Relaxed structures: ZnIn2S4

In ZnIn2S4, a fraction x of the Zn atoms was replaced by Hg. Every composition used one cell of 14 atoms with 2 of these sites, and the atoms and the lattice relaxed.

HgIn2S4 (Fd-3m), relaxed in PBE (VASP):
{"group": "Fd-3m", "origin": 2, "cell": {"a": 11.056}, "sites": [["Hg", "8a", 0.125, 0.125, 0.125], ["In", "16d", 0, 0, 0.5], ["S", "32e", 0.0105, 0.0105, 0.7395]]}
